Monoclinic Co3Al5 from first principles

The starting structure is that of Al (Fm-3m), with 3/8 of the Al replaced by Co in one ordered arrangement.

Method
Structure relaxed by PBEsol in the program VASP. Relaxed separately: the machine-learned potential PET-OMat-S.

Computing times, on virtual CPUs of a shared server
Method | k-points | One run
PBEsol (VASP) | 9×14×5 | 4.2 min on 1 CPU
r2SCAN (VASP) | 9×14×5 | 11 min on 2 CPUs
PET-OMat-S | n/a | under 1 s on 1 CPU
One run is the wall time to compute the 8-atom cell from scratch, at fixed geometry with those k-points, plus any analysis of its bands, orbitals and charges, which differs between methods.

The density of states is a broadened average over interpolated bands, and can be 20% or more from the value at the Fermi level itself. The properties listed below are for a state with no moment on Co.

Structure
The crystal is monoclinic (Pm). Its primitive cell in POSCAR format:
Co3Al5
1.0
4.2726 0 -0.0073
0 2.764 0
-2.0996 0 8.5163
Al Co
5 3
Direct
0.9883 0 0.0133
0.242 0 0.7657
0.3439 0.5 0.2628
0.9507 0.5 0.4786
0.7092 0.5 0.7306
0.8245 0 0.2518
0.4472 0 0.5054
0.4942 0.5 0.9919

Properties
Property | PBEsol | PET-OMat-S
Formation energy (eV/atom) | −0.320 | −0.321
Volume per atom (Å³) | 12.57 | 12.90
Bulk modulus (GPa) | n/a | 134
Density of states at E_F (states/eV per atom) | 0.64 | n/a

It has no band gap in PBEsol, and the states at the Fermi level are mainly Co d. The force field EAM has no result, as it relaxes the parent to another structure.

Stability
At 0 K, PET-OMat-S finds no imaginary vibration in a supercell of 64 atoms.